Relaxed structures: SiO2

One point defect at a time was put into SiO2: O vacancy (site 1 of 2); Si vacancy. The perfect cell has 24 atoms. Its lattice was held, and the atoms relaxed.

A neutral O vacancy (site 1 of 2) in SiO2 (Pna21), 24-atom cell, relaxed in PBE (VASP):
23
Lattice="-5.1371 0 -5.0973 5.1371 0 -5.0973 0 -7.13 -5.0973" pbc="T T T"
Si 0.042 -4.446 -12.746
O -2.871 -6.916 -11.253
O 2.572 -6.729 -11.253
O 0.223 -3.836 -11.252
Si 0.04 -2.717 -10.089
O 1.439 -1.924 -9.835
O -0.46 -3.462 -8.728
O 1.102 -5.455 -7.994
O -3.725 -5.265 -8.007
O 3.824 -5.365 -7.701
Si 2.467 -6.281 -7.642
Si -2.32 -6.039 -7.625
Si -0.3 -4.67 -7.626
O -0.098 -4.015 -6.138
O -1.173 -1.687 -5.513
O 4.058 -1.639 -5.452
O 1.441 -1.945 -5.414
Si 0.031 -2.717 -5.163
Si 2.651 -0.885 -5.159
Si -2.484 -0.875 -5.012
O -0.101 -3.224 -3.621
O 2.61 -0.364 -3.62
O -2.109 -0.093 -3.636
